Relaxed structures: Sr2Rh3AgSb4

One point defect at a time was put into Sr2Rh3AgSb4: Sr vacancy; Rh vacancy (4-fold site); Rh-on-Sb antisite (site 2 of 3). The perfect cell has 30 atoms. Its lattice was held, and the atoms relaxed.

A neutral Sr vacancy in Sr2Rh3AgSb4 (P-4m2), 30-atom cell, relaxed in r2SCAN:
29
Lattice="4.645 4.645 0 -4.645 9.2901 0 0 0 10.6196" pbc="T T T"
Ag 2.296 2.33 0.021
Rh 4.611 4.623 0.01
Rh 0.034 4.667 0.01
Ag -2.323 6.968 0.007
Ag 2.349 6.96 0.021
Rh 0 9.29 0.021
Sb -2.298 4.638 1.457
Sb 2.323 4.645 1.455
Sb -2.348 9.297 1.457
Sr -0.001 6.975 2.661
Sr 0.001 11.606 2.661
Rh 2.323 4.645 4.052
Rh -2.305 9.258 4.082
Rh 2.305 9.322 4.082
Sb -0.003 0.02 5.269
Sb 2.293 2.317 5.251
Sb 0.003 4.625 5.269
Sb -2.323 6.968 5.346
Sb 2.352 6.973 5.251
Sb 0 9.29 5.336
Rh 0.03 6.947 6.544
Rh -0.03 11.633 6.544
Rh 0 2.323 6.551
Sr 2.323 4.645 7.947
Sr -2.315 4.639 7.966
Sr -2.33 9.296 7.966
Sb 0 2.323 9.173
Sb 0.008 6.972 9.179
Sb -0.008 11.608 9.179

A neutral Sr vacancy in Sr2Rh3AgSb4 (P-4m2), 30-atom cell, relaxed in PBEsol:
29
Lattice="4.5993 4.5993 0 -4.5993 9.1986 0 0 0 10.5507" pbc="T T T"
Ag 2.288 2.314 0.014
Rh 0.031 4.627 0.004
Rh 4.568 4.571 0.004
Ag -2.3 6.899 0.01
Ag 2.312 6.885 0.014
Rh 0 9.199 0.019
Sb -2.268 4.586 1.438
Sb 2.3 4.599 1.445
Sb -2.332 9.212 1.438
Sr -0.005 6.91 2.645
Sr 0.005 11.487 2.645
Rh 2.3 4.599 4.016
Rh -2.279 9.166 4.036
Rh 2.279 9.231 4.036
Sb 0 0.02 5.235
Sb 2.273 2.293 5.221
Sb 0 4.579 5.235
Sb 2.326 6.906 5.221
Sb -2.3 6.899 5.312
Sb 0 9.199 5.305
Rh 0 2.3 6.532
Rh 0.027 6.879 6.521
Rh -0.027 11.518 6.521
Sr -2.289 4.591 7.914
Sr 2.3 4.599 7.892
Sr -2.31 9.207 7.914
Sb 0 2.3 9.13
Sb 0.002 6.909 9.122
Sb -0.002 11.488 9.122

A neutral Rh vacancy (4-fold site) in Sr2Rh3AgSb4 (P-4m2), 30-atom cell, relaxed in r2SCAN:
{"group": "C222", "cell": {"a": 6.569, "b": 19.707, "c": 10.62}, "sites": [["Ag", "2b", 0, 0.5, 0], ["Ag", "4g", 0, 0.1658, 0], ["Rh", "4g", 0, 0.3261, 0], ["Rh", "4k", 0.25, 0.25, 0.3857], ["Rh", "8l", 0.2495, 0.0829, 0.6157], ["Sb", "2c", 0, 0.5, 0.5], ["Sb", "2d", 0, 0, 0.5], ["Sb", "4h", 0, 0.1664, 0.5], ["Sb", "4h", 0, 0.3337, 0.5], ["Sb", "4k", 0.25, 0.25, 0.1398], ["Sb", "8l", 0.228, 0.4096, 0.8608], ["Sr", "4k", 0.25, 0.25, 0.7465], ["Sr", "8l", 0.2422, 0.0815, 0.2458]]}

A neutral Rh vacancy (4-fold site) in Sr2Rh3AgSb4 (P-4m2), 30-atom cell, relaxed in PBEsol:
{"group": "C222", "cell": {"a": 6.504, "b": 19.513, "c": 10.551}, "sites": [["Ag", "2b", 0, 0.5, 0], ["Ag", "4g", 0, 0.1668, 0], ["Rh", "4g", 0, 0.326, 0], ["Rh", "4k", 0.25, 0.25, 0.3847], ["Rh", "8l", 0.2489, 0.0825, 0.6185], ["Sb", "2c", 0, 0.5, 0.5], ["Sb", "2d", 0, 0, 0.5], ["Sb", "4h", 0, 0.1662, 0.5], ["Sb", "4h", 0, 0.3342, 0.5], ["Sb", "4k", 0.25, 0.25, 0.1403], ["Sb", "8l", 0.2298, 0.4098, 0.863], ["Sr", "4k", 0.25, 0.25, 0.7463], ["Sr", "8l", 0.244, 0.0817, 0.2463]]}

A neutral Rh-on-Sb antisite (site 2 of 3) in Sr2Rh3AgSb4 (P-4m2), 30-atom cell, relaxed in r2SCAN:
{"group": "C222", "cell": {"a": 6.569, "b": 19.707, "c": 10.62}, "sites": [["Ag", "2b", 0, 0.5, 0], ["Ag", "4g", 0, 0.1689, 0], ["Rh", "2a", 0, 0, 0], ["Rh", "2d", 0, 0, 0.5], ["Rh", "4g", 0, 0.3298, 0], ["Rh", "4k", 0.25, 0.25, 0.3908], ["Rh", "8l", 0.2475, 0.0803, 0.6174], ["Sb", "2c", 0, 0.5, 0.5], ["Sb", "4h", 0, 0.161, 0.5], ["Sb", "4h", 0, 0.3356, 0.5], ["Sb", "4k", 0.25, 0.25, 0.1437], ["Sb", "8l", 0.2466, 0.4148, 0.8641], ["Sr", "4k", 0.25, 0.25, 0.7449], ["Sr", "8l", 0.2495, 0.082, 0.2499]]}

A neutral Rh-on-Sb antisite (site 2 of 3) in Sr2Rh3AgSb4 (P-4m2), 30-atom cell, relaxed in PBEsol:
{"group": "C222", "cell": {"a": 6.504, "b": 19.513, "c": 10.551}, "sites": [["Ag", "2b", 0, 0.5, 0], ["Ag", "4g", 0, 0.169, 0], ["Rh", "2a", 0, 0, 0], ["Rh", "2d", 0, 0, 0.5], ["Rh", "4g", 0, 0.3295, 0], ["Rh", "4k", 0.25, 0.25, 0.3895], ["Rh", "8l", 0.2471, 0.0801, 0.6191], ["Sb", "2c", 0, 0.5, 0.5], ["Sb", "4h", 0, 0.161, 0.5], ["Sb", "4h", 0, 0.3357, 0.5], ["Sb", "4k", 0.25, 0.25, 0.1434], ["Sb", "8l", 0.2464, 0.4146, 0.865], ["Sr", "4k", 0.25, 0.25, 0.745], ["Sr", "8l", 0.2491, 0.0819, 0.2499]]}
